Monoclinic Mg2Sn2S3Se from first principles

This crystal was modelled from Pb2Sn2S3Se (Pm; itself made from PbS by substitution) by replacing Pb by Mg.

We optimised the atoms and lattice with plane-wave PBEsol in GPAW, keeping the symmetry. For comparison we relaxed it with the machine-learned potential MACE-MPA-0.

Computing times, on virtual CPUs of a shared server
Method | k-points | One run
PBEsol (GPAW) | 5×9×5 | 3.1 min on 4 CPUs
MACE-MPA-0 | n/a | 1.1 s on 1 CPU
One run is the wall time to compute the 8-atom cell from scratch, at fixed geometry with those k-points, plus any analysis of its bands, orbitals and charges, which differs between methods.

The formation energy's elemental references include the S8 molecule.

The crystal is monoclinic (Pm). Its primitive cell in extended XYZ format, in Å:
8
Lattice="0 -2.263 -6.4916 -3.9116 0 0 0 6.7718 -0.0018" pbc="T T T"
S 0 4.52 -1.803
S -1.956 1.125 -1.846
S 0 -0.003 -4.675
Se -1.956 3.387 -4.693
Sn 0 0.01 -0.041
Sn -1.956 3.37 -0.01
Mg -1.956 -1.067 -3.222
Mg 0 2.184 -3.189

At 0 K, MACE-MPA-0 finds it unstable, with imaginary vibration in a supercell of 32 atoms (down to 31i cm⁻¹).

Property | PBEsol | MACE-MPA-0
Band gap (eV) | 0.33 | n/a
Formation energy (eV/atom) | −0.878 | −0.837
Volume per atom (Å³) | 21.50 | 22.44
Bulk modulus (GPa) | n/a | 58
Harmonic-mean electron mass (m_e) | 0.298 | n/a
Harmonic-mean hole mass (m_e) | 0.30 | n/a

In PBEsol the gap is indirect; the valence edge is mainly S p and Sn s; the conduction edge is mainly Sn p and S s.